Relaxed structures: La2O3

In La2O3, one La atom in 12 was replaced by Y or Ce. All runs used one cell of 30 atoms, in which the atoms and the lattice relaxed.

Y substituting for La in La2O3 (P-3m1), 1 in 12, relaxed in PBEsol (GPAW):
{"group": "P31m", "cell": {"a": 6.736, "c": 12.039}, "sites": [["La", "1a", 0, 0, 0.6221], ["La", "2b", "1/3", "2/3", 0.1217], ["La", "2b", "1/3", "2/3", 0.6249], ["La", "3c", 0, 0.6683, 0.3756], ["La", "3c", 0, 0.6717, 0.8814], ["O", "1a", 0, 0, 0.3177], ["O", "1a", 0, 0, 0.82], ["O", "2b", "1/3", "2/3", 0.3194], ["O", "2b", "1/3", "2/3", 0.8274], ["O", "3c", 0, 0.3184, 0.0025], ["O", "3c", 0, 0.3313, 0.4975], ["O", "3c", 0, 0.6658, 0.6778], ["O", "3c", 0, 0.6775, 0.1733], ["Y", "1a", 0, 0, 0.1289]]}

Ce substituting for La in La2O3 (P-3m1), 1 in 12, spin-polarized, relaxed in PBEsol (GPAW):
{"group": "P31m", "cell": {"a": 6.761, "c": 12.07}, "sites": [["Ce", "1a", 0, 0, 0.1247], ["La", "1a", 0, 0, 0.6225], ["La", "2b", "1/3", "2/3", 0.1221], ["La", "2b", "1/3", "2/3", 0.6233], ["La", "3c", 0, 0.667, 0.3767], ["La", "3c", 0, 0.6681, 0.8787], ["O", "1a", 0, 0, 0.3207], ["O", "1a", 0, 0, 0.8225], ["O", "2b", "1/3", "2/3", 0.3216], ["O", "2b", "1/3", "2/3", 0.8245], ["O", "3c", 0, 0.3293, 0.0015], ["O", "3c", 0, 0.333, 0.4993], ["O", "3c", 0, 0.6665, 0.6774], ["O", "3c", 0, 0.6724, 0.1754]]}
